Relaxed structures: ZrMn6Al3As3

Biaxial strain was applied to ZrMn6Al3As3 in the (0001) plane. Positive strain is tensile. Indices refer to the conventional cell of the ordered crystal (P-6m2). The atoms and the rest of the lattice relaxed, so that the only stress is the imposed one.

ZrMn6Al3As3 (P-6m2), +1.5% biaxial strain in the (0001) plane, spin-polarized, relaxed in PBEsol (VASP):
{"group": "P-6m2", "cell": {"a": 5.073, "c": 8.223}, "sites": [["Al", "1d", "1/3", "2/3", 0.5], ["Al", "1e", "2/3", "1/3", 0], ["Al", "1f", "2/3", "1/3", 0.5], ["As", "1c", "1/3", "2/3", 0], ["As", "2g", 0, 0, 0.3282], ["Mn", "6n", 0.5003, 0.0005, 0.2458], ["Zr", "1a", 0, 0, 0]]}

ZrMn6Al3As3 (P-6m2), +3% biaxial strain in the (0001) plane, spin-polarized, relaxed in PBEsol (VASP):
{"group": "P-6m2", "cell": {"a": 5.148, "c": 8.18}, "sites": [["Al", "1d", "1/3", "2/3", 0.5], ["Al", "1e", "2/3", "1/3", 0], ["Al", "1f", "2/3", "1/3", 0.5], ["As", "1c", "1/3", "2/3", 0], ["As", "2g", 0, 0, 0.328], ["Mn", "6n", 0.5002, 0.0003, 0.246], ["Zr", "1a", 0, 0, 0]]}

ZrMn6Al3As3 (P-6m2), +4.5% biaxial strain in the (0001) plane, spin-polarized, relaxed in PBEsol (VASP):
{"group": "P-6m2", "cell": {"a": 5.223, "c": 8.139}, "sites": [["Al", "1d", "1/3", "2/3", 0.5], ["Al", "1e", "2/3", "1/3", 0], ["Al", "1f", "2/3", "1/3", 0.5], ["As", "1c", "1/3", "2/3", 0], ["As", "2g", 0, 0, 0.328], ["Mn", "6n", 0.5001, 0.0001, 0.246], ["Zr", "1a", 0, 0, 0]]}

ZrMn6Al3As3 (P-6m2), +4.5% biaxial strain in the (0001) plane, other dimensions held, spin-polarized, relaxed in PBEsol (VASP):
{"group": "P-6m2", "cell": {"a": 5.223, "c": 8.266}, "sites": [["Al", "1d", "1/3", "2/3", 0.5], ["Al", "1e", "2/3", "1/3", 0], ["Al", "1f", "2/3", "1/3", 0.5], ["As", "1c", "1/3", "2/3", 0], ["As", "2g", 0, 0, 0.3248], ["Mn", "6n", 0.5001, 0.0003, 0.2457], ["Zr", "1a", 0, 0, 0]]}
